Relaxed structures: Ti3VSi2Ge2

In Ti3VSi2Ge2, every V atom was replaced by Nb or Ta. Each began in the structure of Ti3VSi2Ge2, and the atoms and the lattice relaxed within its symmetry.

Ti3VSi2Ge2 (Pmmm), relaxed in LDA (GPAW):
{"group": "Pmmm", "cell": {"a": 3.52, "b": 4.325, "c": 7.417}, "sites": [["Ge", "2t", 0.5, 0.5, 0.2548], ["Si", "2q", 0, 0, 0.2536], ["Ti", "1b", 0.5, 0, 0], ["Ti", "1d", 0.5, 0, 0.5], ["Ti", "1e", 0, 0.5, 0], ["V", "1g", 0, 0.5, 0.5]]}

Ti3NbSi2Ge2 (Pmmm), relaxed in r2SCAN (VASP):
{"group": "Pmmm", "cell": {"a": 3.641, "b": 4.561, "c": 7.505}, "sites": [["Ge", "2t", 0.5, 0.5, 0.2443], ["Nb", "1g", 0, 0.5, 0.5], ["Si", "2q", 0, 0, 0.2497], ["Ti", "1b", 0.5, 0, 0], ["Ti", "1d", 0.5, 0, 0.5], ["Ti", "1e", 0, 0.5, 0]]}

Ti3NbSi2Ge2 (Pmmm), relaxed in LDA (GPAW):
{"group": "Pmmm", "cell": {"a": 3.578, "b": 4.447, "c": 7.454}, "sites": [["Ge", "2t", 0.5, 0.5, 0.2438], ["Nb", "1g", 0, 0.5, 0.5], ["Si", "2q", 0, 0, 0.2494], ["Ti", "1b", 0.5, 0, 0], ["Ti", "1d", 0.5, 0, 0.5], ["Ti", "1e", 0, 0.5, 0]]}

Ti3TaSi2Ge2 (Pmmm), relaxed in r2SCAN (VASP):
{"group": "Pmmm", "cell": {"a": 3.641, "b": 4.566, "c": 7.485}, "sites": [["Ge", "2t", 0.5, 0.5, 0.2446], ["Si", "2q", 0, 0, 0.2503], ["Ta", "1g", 0, 0.5, 0.5], ["Ti", "1b", 0.5, 0, 0], ["Ti", "1d", 0.5, 0, 0.5], ["Ti", "1e", 0, 0.5, 0]]}

Ti3TaSi2Ge2 (Pmmm), relaxed in PBEsol (Quantum ESPRESSO):
{"group": "Pmmm", "cell": {"a": 3.611, "b": 4.492, "c": 7.487}, "sites": [["Ge", "2t", 0.5, 0.5, 0.244], ["Si", "2q", 0, 0, 0.2502], ["Ta", "1g", 0, 0.5, 0.5], ["Ti", "1b", 0.5, 0, 0], ["Ti", "1d", 0.5, 0, 0.5], ["Ti", "1e", 0, 0.5, 0]]}

Ti3TaSi2Ge2 (Pmmm), relaxed in LDA (GPAW):
{"group": "Pmmm", "cell": {"a": 3.58, "b": 4.453, "c": 7.441}, "sites": [["Ge", "2t", 0.5, 0.5, 0.2437], ["Si", "2q", 0, 0, 0.25], ["Ta", "1g", 0, 0.5, 0.5], ["Ti", "1b", 0.5, 0, 0], ["Ti", "1d", 0.5, 0, 0.5], ["Ti", "1e", 0, 0.5, 0]]}
